Tetragonal HfIn2Zn from first principles

This crystal was derived from ZrIn2Al (I-4m2) by replacing Zr by Hf, then replacing Al by Zn.

The geometry is from r2SCAN (our DFT code, 500 eV cutoff) under symmetry constraints. Values from the hybrid HSE06 (our DFT code), PBEsol (our DFT code) and the machine-learned potential PET-OMat-S follow a separate relaxation.

Computing times, on virtual CPUs of a shared AMD EPYC server
Method | k-points | One run
r2SCAN (our DFT code) | 9×9×9 | 39 s on 1 CPU
PBEsol (our DFT code) | 9×9×9 | 28 s on 1 CPU
r2SCAN+SOC (our DFT code) | 9×9×9 | 96 s on 1 CPU
OFR2 (VASP) | 9×9×9 | not given
HISS (our DFT code) | 7×7×7 | 73 s on 2 CPUs
HSE06 (our DFT code) | 7×7×7 | 36 s on 4 CPUs
PET-OMat-S | n/a | under 1 s on 1 CPU
One run is the wall time to compute the 4-atom cell from scratch, at fixed geometry with those k-points, plus any analysis of its bands, orbitals and charges, which differs between methods.

The Fermi velocity is from interpolated bands, which at times puts it 10 to 20% too low. HSE06 tends to make a metal's bands too wide and its moments too large, so a GGA is often nearer to measurement. The density of states is a broadened average over interpolated bands, and can be 20% or more from the value at the Fermi level itself.

The crystal is tetragonal, I-4m2 (No. 119), with a = 4.142 Å, c = 9.489 Å. Its sites are Zn 2d (1/2, 0, 1/4); Hf 2a (0, 0, 0); In 2b (0, 0, 1/2), 2c (0, 1/2, 1/4).

Formation energy (eV/atom): r2SCAN gives −0.085, HSE06 gives −0.069, PBEsol gives −0.068, PET-OMat-S gives −0.031
Volume per atom (Å³): r2SCAN gives 20.35, HSE06 gives 20.66, PBEsol gives 19.91, PET-OMat-S gives 20.84
Bulk modulus (GPa): HSE06 gives 87, PBEsol gives 92, PET-OMat-S gives 79
Density of states at E_F (states/eV per atom): r2SCAN gives 0.60, HSE06 gives 0.53, PBEsol gives 0.64
Shear modulus (GPa): HSE06 gives 48, PBEsol gives 45, PET-OMat-S gives 27
Debye temperature from elasticity (K): HSE06 gives 271, PBEsol gives 261, PET-OMat-S gives 207
Highest phonon at Γ (cm⁻¹): r2SCAN gives 175, HSE06 gives 173, PBEsol gives 175, PET-OMat-S gives 168
Mean Fermi velocity (10⁵ m/s): r2SCAN gives 5.5, HSE06 gives 6.4, PBEsol gives 5.0

It has no band gap in r2SCAN, and the states at the Fermi level are mainly Hf d and In p. It has none in HISS or HSE06 either.

At 0 K, r2SCAN finds no imaginary vibration at the zone centre.